Relaxed structures: CsClF

In CsClF, every Cs atom was replaced by Na or Rb. Each began in the structure of CsClF, and the atoms and the lattice relaxed within its symmetry.

CsClF (I4/mmm), relaxed in TPSS (VASP):
{"group": "I4/mmm", "cell": {"a": 4.373, "c": 19.102}, "sites": [["Cl", "4e", 0, 0, 0.4443], ["Cs", "4e", 0, 0, 0.1637], ["F", "4e", 0, 0, 0.3188]]}

CsClF (I4/mmm), relaxed in LDA (CP2K):
{"group": "I4/mmm", "cell": {"a": 4.127, "c": 18.318}, "sites": [["Cl", "4e", 0, 0, 0.4424], ["Cs", "4e", 0, 0, 0.1625], ["F", "4e", 0, 0, 0.3171]]}

NaClF (I4/mmm), unstable to distortion according to a learned potential, relaxed in r2SCAN (our DFT code):
{"group": "I4/mmm", "cell": {"a": 3.351, "c": 18.277}, "sites": [["Cl", "4e", 0, 0, 0.4442], ["F", "4e", 0, 0, 0.3084], ["Na", "4e", 0, 0, 0.1841]]}

NaClF (I4/mmm), unstable to distortion according to a learned potential, relaxed in TPSS (VASP):
{"group": "I4/mmm", "cell": {"a": 3.427, "c": 18.455}, "sites": [["Cl", "4e", 0, 0, 0.4444], ["F", "4e", 0, 0, 0.3093], ["Na", "4e", 0, 0, 0.1837]]}

NaClF (I4/mmm), unstable to distortion according to a learned potential, relaxed in LDA (CP2K):
{"group": "I4/mmm", "cell": {"a": 3.275, "c": 17.633}, "sites": [["Cl", "4e", 0, 0, 0.442], ["F", "4e", 0, 0, 0.3081], ["Na", "4e", 0, 0, 0.1816]]}

RbClF (I4/mmm), relaxed in TPSS (VASP):
{"group": "I4/mmm", "cell": {"a": 4.103, "c": 18.906}, "sites": [["Cl", "4e", 0, 0, 0.4441], ["F", "4e", 0, 0, 0.3167], ["Rb", "4e", 0, 0, 0.1678]]}

RbClF (I4/mmm), held on the lattice of CsClF, relaxed in r2SCAN (our DFT code):
{"group": "I4/mmm", "cell": {"a": 4.257, "c": 19.038}, "sites": [["Cl", "4e", 0, 0, 0.4447], ["F", "4e", 0, 0, 0.3161], ["Rb", "4e", 0, 0, 0.1704]]}

RbClF (I4/mmm), held on the lattice of CsClF, relaxed in PBEsol (our DFT code):
{"group": "I4/mmm", "cell": {"a": 4.232, "c": 18.658}, "sites": [["Cl", "4e", 0, 0, 0.4433], ["F", "4e", 0, 0, 0.3159], ["Rb", "4e", 0, 0, 0.1686]]}

RbClF (I4/mmm), held on the lattice of CsClF, relaxed in TPSS (VASP):
{"group": "I4/mmm", "cell": {"a": 4.37, "c": 19.117}, "sites": [["Cl", "4e", 0, 0, 0.4444], ["F", "4e", 0, 0, 0.3166], ["Rb", "4e", 0, 0, 0.1699]]}

RbClF (I4/mmm), held on the lattice of CsClF, relaxed in LDA (CP2K):
{"group": "I4/mmm", "cell": {"a": 4.127, "c": 18.318}, "sites": [["Cl", "4e", 0, 0, 0.4422], ["F", "4e", 0, 0, 0.3154], ["Rb", "4e", 0, 0, 0.1674]]}
